Relaxed structures: In6NP4As

In In6NP4As, one P atom in 8 (site 2 of 2) was replaced by Si or S. All runs used one cell of 24 atoms, in which the atoms and the lattice relaxed.

Si substituting for P (site 2 of 2) in In6NP4As (R3), 1 in 8, relaxed in r2SCAN:
24
Lattice="-7.0822 0 0 3.5411 -6.1333 0 3.5411 -2.0444 13.4058" pbc="T T T"
P 1.094 -6.146 2.49
P -2.329 -4.008 2.49
P 1.235 -2.112 2.49
In 3.541 -6.133 3.189
In 0 -4.089 3.463
In -3.541 -2.044 3.63
Si 3.541 -6.133 5.75
N -3.541 -2.044 5.864
As 0 -4.089 6.051
In 1.141 -6.441 6.622
In -2.608 -3.901 6.622
In 1.467 -1.924 6.622
P 1.222 -6.191 9.212
P -2.432 -4.096 9.212
P 1.209 -1.979 9.212
In 0 -4.089 9.905
In -3.541 -2.044 10.151
In 3.541 -6.133 10.311
P 0 -4.089 12.465
N 3.541 -6.133 12.555
As -3.541 -2.044 12.735
In 4.48 -7.986 13.331
In 1.466 -6.02 13.331
In 4.676 -4.393 13.331

Si substituting for P (site 2 of 2) in In6NP4As (R3), 1 in 8, relaxed in PBEsol:
24
Lattice="-7.0483 0 0 3.5241 -6.104 0 3.5241 -2.0347 13.3315" pbc="T T T"
P 1.084 -6.116 2.477
P -2.315 -3.985 2.477
P 1.23 -2.107 2.477
In 3.524 -6.104 3.149
In 0 -4.069 3.462
In -3.524 -2.035 3.612
Si 3.524 -6.104 5.702
N -3.524 -2.035 5.83
As 0 -4.069 6.045
In 1.141 -6.417 6.583
In -2.603 -3.883 6.583
In 1.462 -1.908 6.583
P 1.218 -6.166 9.157
P -2.425 -4.076 9.157
P 1.206 -1.966 9.157
In 0 -4.069 9.834
In -3.524 -2.035 10.109
In 3.524 -6.104 10.253
P 0 -4.069 12.384
N 3.524 -6.104 12.482
As -3.524 -2.035 12.686
In 4.45 -7.95 13.257
In 1.462 -5.983 13.257
In 4.66 -4.379 13.257

S substituting for P (site 2 of 2) in In6NP4As (R3), 1 in 8, relaxed in r2SCAN:
24
Lattice="-7.1156 0 0 3.5578 -6.1623 0 3.5578 -2.0541 13.3442" pbc="T T T"
P 1.103 -6.18 2.503
P -2.346 -4.028 2.503
P 1.243 -2.117 2.503
In 3.558 -6.162 3.088
In 0 -4.108 3.414
In -3.558 -2.054 3.593
S 3.558 -6.162 5.734
N -3.558 -2.054 5.825
As 0 -4.108 5.995
In 1.071 -6.456 6.615
In -2.569 -3.862 6.615
In 1.497 -2.007 6.615
P 1.255 -6.218 9.173
P -2.454 -4.14 9.173
P 1.2 -1.967 9.173
In 0 -4.108 9.857
In -3.558 -2.054 10.085
In 3.558 -6.162 10.297
P 0 -4.108 12.424
N 3.558 -6.162 12.526
As -3.558 -2.054 12.672
In 4.514 -8.023 13.257
In 1.468 -6.061 13.257
In 4.691 -4.404 13.257

S substituting for P (site 2 of 2) in In6NP4As (R3), 1 in 8, relaxed in PBEsol:
24
Lattice="-7.0846 0 0 3.5423 -6.1355 0 3.5423 -2.0452 13.262" pbc="T T T"
P 1.093 -6.153 2.486
P -2.332 -4.005 2.486
P 1.24 -2.113 2.486
In 3.542 -6.135 3.055
In 0 -4.09 3.407
In -3.542 -2.045 3.57
S 3.542 -6.135 5.687
N -3.542 -2.045 5.788
As 0 -4.09 5.982
In 1.078 -6.433 6.571
In -2.568 -3.853 6.571
In 1.49 -1.985 6.571
P 1.252 -6.195 9.118
P -2.449 -4.123 9.118
P 1.196 -1.953 9.118
In 0 -4.09 9.776
In -3.542 -2.045 10.034
In 3.542 -6.135 10.235
P 0 -4.09 12.334
N 3.542 -6.135 12.45
As -3.542 -2.045 12.616
In 4.488 -7.991 13.174
In 1.463 -6.026 13.174
In 4.676 -4.389 13.174
